Cu2CoInF7 (Imma)

The starting structure is that of Ag2NiInF7 (Imma), with Ni replaced by Co, and Ag replaced by Cu.

VASP relaxed the atoms and the lattice in PBE+U, with PBE PAW potentials (F, Co, Cu, In_d), a 520 eV cutoff, Gaussian smearing of 0.05 eV, U = 3.32 eV on Co d and 4×4×4 k-points along the computed cell's own vectors. r2SCAN was run once at that geometry, with no U, from the same starting spins. The spins are collinear and spin–orbit coupling is left out, so no moment has an orbital part. An atom's moment is the part within a sphere round it, so the atoms' moments needn't add up to the cell's. In a test, such moments on V to Ni lay typically 0.2 to 0.4 μB from measured ordered moments. In a test, a search of spin orders like the one below ended with antiparallel spins for three in four known antiferromagnets, and with parallel ones for seven in eight ferromagnets.

Computing times, on virtual CPUs of a shared Intel Xeon server
Method | k-points | Work | Runs | Total CPU time
PBE+U (VASP) | 4×4×4 | 1 cell of 22 atoms, relaxed | 3 | 16 h
r2SCAN (VASP) | 4×4×4 | 1 cell of 22 atoms, fixed geometry | 1 | 20 h
A total includes any relaxation, mostly from another method's geometry, and further runs for band edges, spin states, other properties or references, whose cells and meshes can differ.

A machine-learned potential finds that the relaxed structure, once disturbed, distorts and gains about 34 meV per atom or more. The PBE+U formation energy is against the pure elements, each relaxed by the same method but with no U on Co. It includes the fitted corrections of Wang et al. (2021) that the Materials Project uses: −0.462 eV for each F and −1.638 eV for each Co. In a test on known compounds, such values lay typically 0.05 eV per atom from measured enthalpies, and over 0.18 in one case of ten. It doesn't show whether the crystal is stable against other compounds.

The crystal is orthorhombic (Imma). Its 22-atom cell in JSON:
{"lattice_angstrom": [[-3.868, 5.4483, 3.5961], [3.868, -5.4483, 3.5961], [3.868, 5.4483, -3.5961]], "species": ["F", "F", "F", "F", "F", "F", "F", "F", "F", "F", "F", "F", "F", "F", "Co", "Co", "Cu", "Cu", "Cu", "Cu", "In", "In"], "fractional": [[0.3542, 0.7699, 0.5843], [0.6856, 0.7699, 0.9157], [0.0954, 0.6692, 0.8307], [0.3385, 0.2647, 0.6693], [0.3385, 0.6692, 0.0738], [0.0954, 0.2647, 0.4262], [0.9046, 0.7353, 0.5738], [0.6615, 0.3308, 0.9262], [0.6615, 0.7353, 0.3307], [0.9046, 0.3308, 0.1693], [0.0698, 0.8198, 0.25], [0.6458, 0.2301, 0.4157], [0.3144, 0.2301, 0.0843], [0.9302, 0.1802, 0.75], [0.0, 0.0, 0.5], [0.0, 0.5, 0.0], [0.5, 0.0, 0.5], [0.0, 0.0, 0.0], [0.5, 0.5, 0.5], [0.5, 0.0, 0.0], [0.0, 0.5, 0.5], [0.5, 0.5, 0.0]]}

Spin moments in μB, in the same order of atoms:
PBE+U: 0.00 0.00 0.02 0.02 0.02 0.02 0.02 0.02 0.02 0.02 0.06 0.00 0.00 0.06 2.80 2.80 0.00 0.00 0.00 0.00 0.01 0.01
r2SCAN: 0.00 0.00 0.03 0.03 0.03 0.03 0.03 0.03 0.03 0.03 0.08 0.00 0.00 0.08 2.77 2.77 0.00 0.00 0.00 0.00 0.01 0.01

Net spin moment of the 22-atom cell: PBE+U gives 6.00 μB, r2SCAN gives 6.00 μB
Formation energy: PBE+U gives −2.020 eV/atom
Volume: PBE+U gives 13.78 Å³ per atom

In PBE+U the state given has parallel spins, and a gap at the computed k-points. Its spins started with sizes of 4 μB on Co and 1 μB on Cu. The crystal was first relaxed from a start with parallel spins, and one other pattern of signs was then tried at that geometry. The first state is the one given. The other had antiparallel spins that cancel, and lay 55 meV per atom of Co above it. An order that wasn't tried may lie lower. The relaxation kept the symmetry of the atoms and their starting spins. Any distortions of under 0.02 Å were then averaged out.